Relaxed structures: GaAl

Biaxial strain was applied to GaAl in the (001) plane. Positive strain is tensile. Indices refer to the conventional cell of the ordered crystal (C2/m). On the cubic axes of the simpler crystal in which Al and Ga aren't told apart, (001) is of the type {311}. The atoms and the rest of the lattice relaxed, so that the only stress is the imposed one.

GaAl (C2/m), relaxed in r2SCAN (VASP):
{"group": "C2/m", "cell": {"a": 9.624, "b": 2.923, "c": 4.795, "beta": 101.51}, "sites": [["Al", "4i", 0.1271, 0.5, 0.8663], ["Ga", "4i", 0.1217, 0, 0.3618]]}

GaAl (C2/m), +1% biaxial strain in the (001) plane, relaxed in r2SCAN (VASP):
{"group": "C2/m", "cell": {"a": 9.722, "b": 2.952, "c": 4.766, "beta": 101.63}, "sites": [["Al", "4i", 0.1272, 0.5, 0.8659], ["Ga", "4i", 0.1215, 0, 0.3611]]}

GaAl (C2/m), +1% biaxial strain in the (001) plane, relaxed in PBEsol (GPAW):
{"group": "C2/m", "cell": {"a": 9.796, "b": 2.967, "c": 4.835, "beta": 102.15}, "sites": [["Al", "4i", 0.1269, 0.5, 0.8716], ["Ga", "4i", 0.1227, 0, 0.368]]}

GaAl (C2/m), +2% biaxial strain in the (001) plane, relaxed in r2SCAN (VASP):
{"group": "C2/m", "cell": {"a": 9.818, "b": 2.982, "c": 4.718, "beta": 101.53}, "sites": [["Al", "4i", 0.1272, 0.5, 0.8664], ["Ga", "4i", 0.1214, 0, 0.3613]]}

GaAl (C2/m), +2% biaxial strain in the (001) plane, relaxed in PBEsol (GPAW):
{"group": "C2/m", "cell": {"a": 9.893, "b": 2.996, "c": 4.798, "beta": 102.08}, "sites": [["Al", "4i", 0.127, 0.5, 0.8716], ["Ga", "4i", 0.1226, 0, 0.3677]]}

GaAl (C2/m), +3% biaxial strain in the (001) plane, relaxed in r2SCAN (VASP):
{"group": "C2/m", "cell": {"a": 9.909, "b": 3.011, "c": 4.667, "beta": 101.21}, "sites": [["Al", "4i", 0.1276, 0.5, 0.8652], ["Ga", "4i", 0.1206, 0, 0.3595]]}

GaAl (C2/m), +3% biaxial strain in the (001) plane, relaxed in PBEsol (GPAW):
{"group": "C2/m", "cell": {"a": 9.992, "b": 3.026, "c": 4.782, "beta": 104.74}, "sites": [["Al", "4i", 0.127, 0.5, 0.8688], ["Ga", "4i", 0.1227, 0, 0.3655]]}

GaAl (C2/m), +3% biaxial strain in the (001) plane, other dimensions held, relaxed in r2SCAN (VASP):
{"group": "C2/m", "cell": {"a": 9.914, "b": 3.011, "c": 4.802, "beta": 101.94}, "sites": [["Al", "4i", 0.1278, 0.5, 0.8639], ["Ga", "4i", 0.1206, 0, 0.3582]]}

GaAl (C2/m), +3% biaxial strain in the (001) plane, other dimensions held, relaxed in PBEsol (GPAW):
{"group": "C2/m", "cell": {"a": 9.99, "b": 3.026, "c": 4.866, "beta": 102.12}, "sites": [["Al", "4i", 0.1272, 0.5, 0.8717], ["Ga", "4i", 0.1224, 0, 0.3676]]}
